Relaxed structures: Ba2Cu3O5

Films of Ba2Cu3O5 with (010) faces were cut to different thicknesses. Each has the bulk's composition, and bare surfaces. Indices refer to the conventional cell of the ordered crystal (Immm). The in-plane lattice was held at the bulk's, and all atoms relaxed.

Ba2Cu3O5 (Immm), relaxed in r2SCAN+rVV10:
{"group": "Immm", "cell": {"a": 3.763, "b": 3.964, "c": 18.205}, "sites": [["Ba", "4j", 0, 0.5, 0.11], ["Cu", "2b", 0, 0.5, 0.5], ["Cu", "4j", 0, 0.5, 0.2785], ["O", "2c", 0, 0, 0.5], ["O", "4i", 0, 0, 0.2543], ["O", "4j", 0, 0.5, 0.3964]]}

The (010) surface of Ba2Cu3O5 (Immm), 3.9 Å film, relaxed in r2SCAN:
20
Lattice="3.7804 0 0 0 18.339 0 0 0 14.974" pbc="T T F"
O 3.778 0 4.728
Ba 1.888 1.878 5.119
Ba 1.888 16.461 5.119
O 3.778 1.818 6.793
O 3.778 16.521 6.793
Cu 3.778 0 6.911
O 1.888 3.799 7.147
O 1.888 14.54 7.147
Cu 3.778 3.542 7.401
Cu 3.778 14.797 7.401
Cu 1.888 5.628 7.573
Cu 1.888 12.711 7.573
O 3.778 5.37 7.827
O 3.778 12.968 7.827
Cu 1.888 9.169 8.063
O 1.888 7.352 8.181
O 1.888 10.987 8.181
Ba 3.778 7.292 9.855
Ba 3.778 11.047 9.855
O 1.888 9.169 10.246

The (010) surface of Ba2Cu3O5 (Immm), 3.9 Å film, relaxed in PBEsol:
20
Lattice="3.742 0 0 0 18.1604 0 0 0 14.974" pbc="T T F"
O 3.74 0 4.659
Ba 1.869 1.798 5.119
Ba 1.869 16.362 5.119
O 3.74 1.773 6.818
O 3.74 16.387 6.818
Cu 3.74 0 7.087
O 1.869 3.759 7.156
O 1.869 14.402 7.156
Cu 3.74 3.492 7.42
Cu 3.74 14.669 7.42
Cu 1.869 5.589 7.554
Cu 1.869 12.572 7.554
O 3.74 5.321 7.818
O 3.74 12.839 7.818
Cu 1.869 9.08 7.887
O 1.869 7.307 8.156
O 1.869 10.854 8.156
Ba 3.74 7.282 9.855
Ba 3.74 10.878 9.855
O 1.869 9.08 10.315

The (010) surface of Ba2Cu3O5 (Immm), 3.9 Å film, relaxed in r2SCAN+rVV10:
20
Lattice="3.7632 0 0 0 18.203 0 0 0 14.974" pbc="T T F"
O 3.761 0 4.633
Ba 1.879 1.78 5.142
Ba 1.879 16.423 5.142
O 3.761 1.765 6.886
O 3.761 16.438 6.886
Cu 3.761 0 7.223
O 1.879 3.76 7.193
O 1.879 14.443 7.193
Cu 3.761 3.502 7.436
Cu 3.761 14.701 7.436
Cu 1.879 5.599 7.538
Cu 1.879 12.604 7.538
O 3.761 5.341 7.781
Cu 1.879 9.102 7.751
O 3.761 12.862 7.781
O 1.879 7.337 8.088
O 1.879 10.866 8.088
Ba 3.761 7.321 9.832
Ba 3.761 10.882 9.832
O 1.879 9.102 10.341

The (010) surface of Ba2Cu3O5 (Immm), 5.9 Å film, relaxed in r2SCAN:
30
Lattice="3.7804 0 0 0 18.339 0 0 0 16.948" pbc="T T F"
Cu 1.887 5.446 6.458
O 1.887 7.341 6.495
Cu 1.887 9.169 6.524
O 1.887 10.998 6.495
Cu 1.887 12.893 6.458
O 3.778 0 6.607
Ba 1.887 2.162 6.617
O 3.778 4.575 6.58
O 3.778 13.764 6.58
Ba 1.887 16.177 6.617
Cu 3.778 0 8.474
O 3.778 1.843 8.474
O 1.887 4.111 8.474
Cu 3.778 4.25 8.474
Ba 3.778 7.252 8.474
O 1.887 9.169 8.474
Ba 3.778 11.087 8.474
Cu 3.778 14.089 8.474
O 1.887 14.228 8.474
O 3.778 16.496 8.474
O 3.778 0 10.341
Ba 1.887 2.162 10.331
Ba 1.887 16.177 10.331
O 3.778 4.575 10.368
Cu 1.887 9.169 10.424
O 3.778 13.764 10.368
Cu 1.887 5.446 10.49
O 1.887 7.341 10.453
O 1.887 10.998 10.453
Cu 1.887 12.893 10.49

The (010) surface of Ba2Cu3O5 (Immm), 5.9 Å film, relaxed in PBEsol:
30
Lattice="3.742 0 0 0 18.1604 0 0 0 16.948" pbc="T T F"
Cu 1.868 5.377 6.484
O 1.868 7.261 6.501
Cu 1.868 9.08 6.52
O 1.868 10.9 6.501
Cu 1.868 12.783 6.484
O 3.739 0 6.608
Ba 1.868 2.131 6.632
O 3.739 4.526 6.578
O 3.739 13.635 6.578
Ba 1.868 16.03 6.632
Cu 3.739 0 8.474
O 3.739 1.842 8.474
O 1.868 4.056 8.474
Cu 3.739 4.21 8.474
Ba 3.739 7.19 8.474
O 1.868 9.08 8.474
Ba 3.739 10.97 8.474
Cu 3.739 13.95 8.474
O 1.868 14.104 8.474
O 3.739 16.319 8.474
O 3.739 0 10.34
Ba 1.868 2.131 10.316
Ba 1.868 16.03 10.316
O 3.739 4.526 10.37
O 1.868 7.261 10.447
Cu 1.868 9.08 10.428
O 1.868 10.9 10.447
O 3.739 13.635 10.37
Cu 1.868 5.377 10.464
Cu 1.868 12.783 10.464

The (010) surface of Ba2Cu3O5 (Immm), 5.9 Å film, relaxed in r2SCAN+rVV10:
30
Lattice="3.7632 0 0 0 18.203 0 0 0 16.948" pbc="T T F"
Cu 1.879 5.39 6.462
O 1.879 7.278 6.494
Cu 1.879 9.102 6.523
O 1.879 10.925 6.494
Cu 1.879 12.813 6.462
O 3.76 0 6.608
Ba 1.879 2.145 6.613
O 3.76 4.516 6.577
O 3.76 13.687 6.577
Ba 1.879 16.058 6.613
Cu 3.76 0 8.474
O 3.76 1.841 8.474
O 1.879 4.098 8.474
Cu 3.76 4.203 8.474
Ba 3.76 7.187 8.474
O 1.879 9.102 8.474
Ba 3.76 11.016 8.474
Cu 3.76 14 8.474
O 1.879 14.105 8.474
O 3.76 16.363 8.474
O 3.76 0 10.34
Ba 1.879 2.145 10.335
Ba 1.879 16.058 10.335
O 3.76 4.516 10.371
Cu 1.879 9.102 10.425
O 3.76 13.687 10.371
Cu 1.879 5.39 10.486
O 1.879 7.278 10.454
O 1.879 10.925 10.454
Cu 1.879 12.813 10.486

The (010) surface of Ba2Cu3O5 (Immm), 7.9 Å film, relaxed in r2SCAN:
40
Lattice="3.7804 0 0 0 18.339 0 0 0 18.9221" pbc="T T F"
O 3.777 0 6.341
Cu 1.887 9.169 6.279
Cu 1.887 5.487 6.389
Cu 1.887 12.852 6.389
Ba 1.887 2.13 6.513
O 3.777 4.7 6.538
O 1.887 7.394 6.538
O 1.887 10.945 6.538
O 3.777 13.639 6.538
Ba 1.887 16.209 6.513
Cu 3.777 0 8.208
O 3.777 1.874 8.23
O 3.777 16.465 8.23
Cu 3.777 4.294 8.421
Ba 3.777 7.295 8.443
Ba 3.777 11.044 8.443
Cu 3.777 14.045 8.421
O 1.887 4.528 8.577
O 1.887 13.811 8.577
O 1.887 9.169 8.892
O 3.777 0 10.03
O 3.777 4.641 10.345
O 3.777 13.698 10.345
Ba 1.887 1.874 10.479
Cu 1.887 4.876 10.501
Cu 1.887 13.463 10.501
Ba 1.887 16.465 10.479
O 1.887 7.295 10.692
Cu 1.887 9.169 10.714
O 1.887 11.044 10.692
O 3.777 1.776 12.384
O 1.887 4.47 12.384
Ba 3.777 7.04 12.409
Ba 3.777 11.299 12.409
O 1.887 13.869 12.384
O 3.777 16.563 12.384
Cu 3.777 3.683 12.533
Cu 3.777 14.656 12.533
Cu 3.777 0 12.643
O 1.887 9.169 12.581

The (010) surface of Ba2Cu3O5 (Immm), 7.9 Å film, relaxed in PBEsol:
40
Lattice="3.742 0 0 0 18.1604 0 0 0 18.9221" pbc="T T F"
Cu 1.867 9.08 6.332
O 3.738 0 6.356
Cu 1.868 5.413 6.41
Cu 1.868 12.747 6.41
Ba 1.867 2.094 6.529
O 3.738 4.634 6.531
O 3.738 13.526 6.531
Ba 1.867 16.066 6.529
O 1.867 7.309 6.562
O 1.867 10.851 6.562
Cu 3.738 0 8.227
O 3.739 1.881 8.246
O 3.739 16.28 8.246
Cu 3.738 4.208 8.416
Cu 3.738 13.952 8.416
Ba 3.738 7.205 8.455
Ba 3.738 10.955 8.455
O 1.867 4.506 8.578
O 1.867 13.655 8.578
O 1.867 9.08 8.867
O 3.738 0 10.055
O 3.738 4.575 10.344
O 3.738 13.586 10.344
Ba 1.867 1.875 10.467
Cu 1.867 4.872 10.506
Cu 1.867 13.288 10.506
Ba 1.867 16.285 10.467
O 1.867 7.2 10.676
Cu 1.867 9.08 10.695
O 1.867 10.961 10.676
O 3.739 1.771 12.36
O 1.867 4.446 12.391
Ba 3.738 6.986 12.393
Ba 3.738 11.174 12.393
O 1.867 13.715 12.391
O 3.739 16.389 12.36
Cu 3.738 3.667 12.512
Cu 3.738 14.493 12.512
Cu 3.738 0 12.59
O 1.867 9.08 12.566

The (010) surface of Ba2Cu3O5 (Immm), 7.9 Å film, relaxed in r2SCAN+rVV10:
40
Lattice="3.7632 0 0 0 18.203 0 0 0 18.9221" pbc="T T F"
Cu 1.878 9.102 6.296
O 3.76 0 6.359
Cu 1.878 5.427 6.393
Cu 1.878 12.776 6.393
Ba 1.878 2.118 6.518
O 3.76 4.632 6.538
O 1.878 7.327 6.542
O 1.878 10.876 6.542
O 3.76 13.571 6.538
Ba 1.878 16.085 6.518
Cu 3.76 0 8.227
O 3.76 1.875 8.251
O 3.76 16.328 8.251
Cu 3.76 4.232 8.425
Ba 3.76 7.223 8.449
Ba 3.76 10.98 8.449
Cu 3.76 13.971 8.425
O 1.878 4.488 8.576
O 1.878 13.715 8.576
O 1.878 9.102 8.874
O 3.76 0 10.048
O 3.76 4.613 10.346
O 3.76 13.59 10.346
Ba 1.878 1.878 10.473
Cu 1.878 4.87 10.497
Cu 1.878 13.333 10.497
Ba 1.878 16.325 10.473
O 1.878 7.226 10.671
Cu 1.878 9.102 10.695
O 1.878 10.977 10.671
O 3.76 1.775 12.38
O 1.878 4.469 12.384
Ba 3.76 6.983 12.404
Ba 3.76 11.22 12.404
O 1.878 13.734 12.384
O 3.76 16.428 12.38
Cu 3.76 3.675 12.529
Cu 3.76 14.528 12.529
Cu 3.76 0 12.626
O 1.878 9.102 12.563
